Relaxed structures: NiBi

Films of NiBi with (10-10) faces were cut to different thicknesses. Each has the bulk's composition, and bare surfaces. The in-plane lattice was held at the bulk's, and all atoms relaxed.

The (10-10) surface of NiBi (P63/mmc), 3.6 Å film, relaxed in PBE (Quantum ESPRESSO):
4
Lattice="4.1821 0 0 0 5.2435 0 0 0 15.4139" pbc="T T F"
Bi 0 1.311 6.655
Ni 2.091 0 7.707
Ni 2.091 2.622 7.707
Bi 0 3.933 8.759

The (10-10) surface of NiBi (P63/mmc), 7.2 Å film, relaxed in PBE (Quantum ESPRESSO):
8
Lattice="4.1821 0 0 0 5.2435 0 0 0 19.0348" pbc="T T F"
Bi 0 1.311 6.566
Ni 2.091 0.054 7.782
Ni 2.091 2.568 7.782
Bi 0 3.933 8.745
Bi 2.091 1.311 10.29
Ni 0 2.676 11.253
Ni 0 5.19 11.253
Bi 2.091 3.933 12.469

The (10-10) surface of NiBi (P63/mmc), 10.9 Å film, relaxed in PBE (Quantum ESPRESSO):
12
Lattice="4.1821 0 0 0 5.2435 0 0 0 22.6557" pbc="T T F"
Bi 0 1.311 6.624
Ni 2.091 0.036 7.785
Ni 2.091 2.586 7.785
Bi 0 3.933 8.807
Bi 2.091 1.311 10.181
Ni 0 0 11.328
Ni 0 2.622 11.328
Bi 2.091 3.933 12.475
Bi 0 1.311 13.849
Ni 2.091 2.658 14.871
Ni 2.091 5.208 14.871
Bi 0 3.933 16.032

The (10-10) surface of NiBi (P63/mmc), 14.5 Å film, relaxed in PBE (Quantum ESPRESSO):
16
Lattice="4.1821 0 0 0 5.2435 0 0 0 26.2765" pbc="T T F"
Bi 0 1.311 6.624
Ni 2.091 0.027 7.791
Ni 2.091 2.595 7.791
Bi 0 3.933 8.825
Bi 2.091 1.311 10.175
Ni 0 2.631 11.328
Ni 0 5.234 11.328
Bi 2.091 3.933 12.538
Bi 0 1.311 13.738
Ni 2.091 0.01 14.948
Ni 2.091 2.612 14.948
Bi 0 3.933 16.102
Bi 2.091 1.311 17.452
Ni 0 2.648 18.486
Ni 0 5.217 18.486
Bi 2.091 3.933 19.652
